Relaxed structures: AlGa3P4

In strained AlGa3P4, one P atom in 16 was replaced by C, Ge or As. All runs used one cell of 32 atoms, in which the atoms and the lattice normal to the strained plane relaxed.

AlGa3P4 (P-42m), under +2.4% of biaxial strain in the (001) plane, relaxed in PBEsol (VASP):
{"group": "P-42m", "cell": {"a": 5.576, "c": 5.325}, "sites": [["Al", "1d", 0.5, 0.5, 0], ["Ga", "1a", 0, 0, 0], ["Ga", "2f", 0, 0.5, 0.5], ["P", "4n", 0.2497, 0.2497, 0.2499]]}

C substituting for P in AlGa3P4 (P-42m), under +2.4% of biaxial strain in the (001) plane, 1 in 16, relaxed in PBEsol (VASP):
32
Lattice="-5.5759 5.5759 -5.2035 5.5766 5.5759 -5.2041 -5.5759 -5.5766 -5.2041" pbc="T T T"
P -4.186 4.186 -14.309
Ga -2.776 5.602 -12.989
P -4.196 1.349 -11.665
Al -8.338 2.761 -10.406
Al -2.764 2.782 -10.429
Ga -0.028 5.604 -10.413
P -6.911 1.335 -9.13
P -1.445 1.338 -9.088
P -4.186 4.186 -9.105
P 1.389 4.187 -9.106
P -1.446 7.022 -9.129
Ga -5.375 -2.59 -7.984
Ga -2.987 -0.201 -7.984
Ga -5.602 2.776 -7.785
Ga -0.028 2.76 -7.801
Ga -2.762 5.587 -7.783
Ga -0.011 8.338 -7.783
P -6.923 -1.403 -6.549
P -1.434 -1.381 -6.545
P -4.173 1.347 -6.549
P 1.407 1.435 -6.462
P -1.35 4.196 -6.461
P 4.141 4.169 -6.462
Ga -5.587 -5.551 -5.226
Ga -0.025 0.011 -5.226
Al -2.782 2.764 -5.224
Al 2.59 2.987 -5.025
Ga 0.202 5.374 -5.028
P -1.339 1.445 -3.884
C 1.402 4.174 -3.914
Ga -2.76 0.028 -2.596
P 1.38 1.434 -1.341

Ge substituting for P in AlGa3P4 (P-42m), under +2.4% of biaxial strain in the (001) plane, 1 in 16, relaxed in PBEsol (VASP):
32
Lattice="-5.5767 5.5767 -5.3498 5.5758 5.5767 -5.3489 -5.5767 -5.5758 -5.3489" pbc="T T T"
Ga -5.582 5.572 -16.037
Ga -5.581 2.801 -13.376
P -6.957 4.194 -12.024
P -1.406 4.185 -12.023
P -4.187 6.956 -12.049
Ga -5.6 0.024 -10.709
Al -2.795 2.784 -10.692
Ga -5.572 5.582 -10.688
Al -2.745 8.322 -10.734
P -6.986 1.41 -9.363
P -1.377 1.41 -9.351
P -4.184 4.185 -9.362
P 1.392 4.185 -9.36
P -1.375 6.951 -9.358
P 1.391 9.76 -9.362
Ga -8.362 -0.008 -8.031
Ga -2.768 0.023 -8.014
Ga -5.568 2.786 -8.031
Ga 0.007 2.803 -8.02
Ga -2.801 5.58 -8.027
Ga 2.773 5.569 -8.02
P -4.184 1.406 -6.674
P -6.956 4.186 -6.7
P -1.404 4.192 -6.696
P -4.193 6.957 -6.675
P 1.384 6.981 -6.696
Al -2.799 -2.777 -5.357
Ga -5.567 -0.01 -5.354
Al -2.783 2.795 -5.343
P -1.409 1.376 -4.002
Ge 1.398 4.179 -4.017
Ga -0.022 2.768 -2.665

As substituting for P in AlGa3P4 (P-42m), under +2.4% of biaxial strain in the (001) plane, 1 in 16, relaxed in PBEsol (VASP):
32
Lattice="-5.5764 5.5764 -5.3492 5.5761 5.5764 -5.3488 -5.5764 -5.5761 -5.3488" pbc="T T T"
Ga -5.575 2.795 -13.377
P -6.959 4.185 -12.025
P -1.403 4.185 -12.024
P -4.185 6.958 -12.045
Ga -5.614 0.038 -10.732
Al -2.794 2.789 -10.693
Ga -5.571 5.575 -10.692
Al -2.749 8.325 -10.736
Ga 0.001 11.147 -10.692
P -6.981 1.405 -9.359
P -1.381 1.404 -9.361
P -4.184 4.184 -9.362
P -1.381 6.957 -9.359
Ga -8.367 -0.006 -8.029
Ga -2.752 0.038 -7.988
Ga -5.571 2.79 -8.029
Ga 0.005 2.795 -8.024
Ga -2.795 5.575 -8.028
Ga 2.781 5.571 -8.024
P -4.185 1.403 -6.675
P -6.958 4.185 -6.696
P -1.403 4.185 -6.696
P -4.185 6.958 -6.676
P 1.391 6.979 -6.696
Al -2.794 -2.782 -5.349
Ga -5.571 -0.006 -5.348
Al -2.789 2.793 -5.344
P -4.184 -1.392 -4.012
P -1.404 1.381 -4.012
P -4.184 4.184 -4.013
As 1.394 4.182 -4.015
Ga -0.038 2.752 -2.639
